Relaxed structures: ScGa2AlO6

In ScGa2AlO6, every Ga atom was replaced by Y, In or Bi. Each began in the structure of ScGa2AlO6, and the atoms and the lattice relaxed within its symmetry.

ScIn2AlO6 (Cm), unstable to distortion according to a learned potential, relaxed in PBE (VASP):
{"group": "Cm", "cell": {"a": 11.702, "b": 3.189, "c": 6.821, "beta": 105.77}, "sites": [["Al", "2a", 0.154, 0.5, 0.3393], ["In", "2a", 0.3477, 0, 0.6664], ["In", "2a", 0.3757, 0.5, 0.1785], ["O", "2a", 0.0286, 0.5, 0.7916], ["O", "2a", 0.1524, 0, 0.5151], ["O", "2a", 0.198, 0, 0.1503], ["O", "2a", 0.2882, 0.5, 0.8583], ["O", "2a", 0.3261, 0.5, 0.4526], ["O", "2a", 0.4946, 0, 0.2157], ["Sc", "2a", 0.1347, 0, 0.8322]]}

ScIn2AlO6 (Cm), held on the lattice of ScGa2AlO6, relaxed in PBE (VASP):
{"group": "Cm", "cell": {"a": 11.368, "b": 3.062, "c": 6.449, "beta": 106.36}, "sites": [["Al", "2a", 0.1563, 0.5, 0.3305], ["In", "2a", 0.3459, 0, 0.6822], ["In", "2a", 0.3812, 0.5, 0.188], ["O", "2a", 0.0266, 0.5, 0.7909], ["O", "2a", 0.1453, 0, 0.5098], ["O", "2a", 0.2024, 0, 0.1583], ["O", "2a", 0.2823, 0.5, 0.8625], ["O", "2a", 0.33, 0.5, 0.4624], ["O", "2a", 0.4972, 0, 0.1858], ["Sc", "2a", 0.1327, 0, 0.8295]]}
